Relaxed structures: Hf6O

In Hf6O, one O atom in 6 was replaced by C or P. All runs used one cell of 42 atoms, in which the atoms and the lattice relaxed.

Hf6O (P-31c), relaxed in PBEsol:
{"group": "P-31c", "cell": {"a": 5.496, "c": 10.113}, "sites": [["Hf", "12i", 0.0016, 0.3343, 0.8793], ["O", "2d", "1/3", "2/3", 0.75]]}

C substituting for O in Hf6O (P-31c), 1 in 6, relaxed in r2SCAN:
{"group": "R32", "cell": {"a": 9.622, "c": 30.686}, "sites": [["C", "3b", 0, 0, 0.5], ["Hf", "18f", 0.1089, 0.2188, 0.4565], ["Hf", "18f", 0.1097, 0.5557, 0.6234], ["Hf", "18f", 0.1099, 0.2199, 0.1229], ["Hf", "18f", 0.11, 0.5558, 0.2905], ["Hf", "18f", 0.1101, 0.221, 0.7902], ["Hf", "18f", 0.1105, 0.8877, 0.2902], ["O", "6c", 0, 0, 0.1667], ["O", "9d", 0, 0.6675, 0]]}

C substituting for O in Hf6O (P-31c), 1 in 6, relaxed in PBEsol:
{"group": "R32", "cell": {"a": 9.528, "c": 30.414}, "sites": [["C", "3b", 0, 0, 0.5], ["Hf", "18f", 0.1095, 0.2195, 0.4566], ["Hf", "18f", 0.1101, 0.8897, 0.1231], ["Hf", "18f", 0.1102, 0.5555, 0.6235], ["Hf", "18f", 0.1105, 0.2216, 0.7904], ["Hf", "18f", 0.1105, 0.5556, 0.2907], ["Hf", "18f", 0.1106, 0.8882, 0.2903], ["O", "6c", 0, 0, 0.1667], ["O", "9d", 0, 0.6673, 0]]}

P substituting for O in Hf6O (P-31c), 1 in 6, relaxed in r2SCAN:
{"group": "R32", "cell": {"a": 9.651, "c": 30.99}, "sites": [["Hf", "18f", 0.099, 0.5496, 0.1186], ["Hf", "18f", 0.1064, 0.5539, 0.291], ["Hf", "18f", 0.1078, 0.8893, 0.2914], ["Hf", "18f", 0.1091, 0.2191, 0.7898], ["Hf", "18f", 0.1093, 0.2197, 0.1235], ["Hf", "18f", 0.1098, 0.5558, 0.6231], ["O", "6c", 0, 0, 0.1671], ["O", "9d", 0, 0.6674, 0], ["P", "3b", 0, 0, 0.5]]}

P substituting for O in Hf6O (P-31c), 1 in 6, relaxed in PBEsol:
{"group": "R32", "cell": {"a": 9.552, "c": 30.77}, "sites": [["Hf", "18f", 0.0978, 0.5494, 0.1185], ["Hf", "18f", 0.1068, 0.5536, 0.2911], ["Hf", "18f", 0.1079, 0.8897, 0.2915], ["Hf", "18f", 0.1093, 0.2196, 0.7899], ["Hf", "18f", 0.1099, 0.2205, 0.1237], ["Hf", "18f", 0.1104, 0.5558, 0.6232], ["O", "6c", 0, 0, 0.1671], ["O", "9d", 0, 0.6674, 0], ["P", "3b", 0, 0, 0.5]]}
